Relaxed structures: GaGeSbTe4

In GaGeSbTe4, every Ga atom was replaced by In or Bi. Each began in the structure of GaGeSbTe4, and the atoms and the lattice relaxed within its symmetry.

InGeSbTe4 (I-4m2), held on the lattice of GaGeSbTe4, relaxed in PBEsol:
{"group": "I-4m2", "cell": {"a": 5.897, "c": 11.457}, "sites": [["Ge", "2a", 0, 0, 0], ["In", "2b", 0, 0, 0.5], ["Sb", "2d", 0, 0.5, 0.75], ["Te", "4e", 0, 0, 0.2465], ["Te", "4f", 0, 0.5, 0.0125]]}
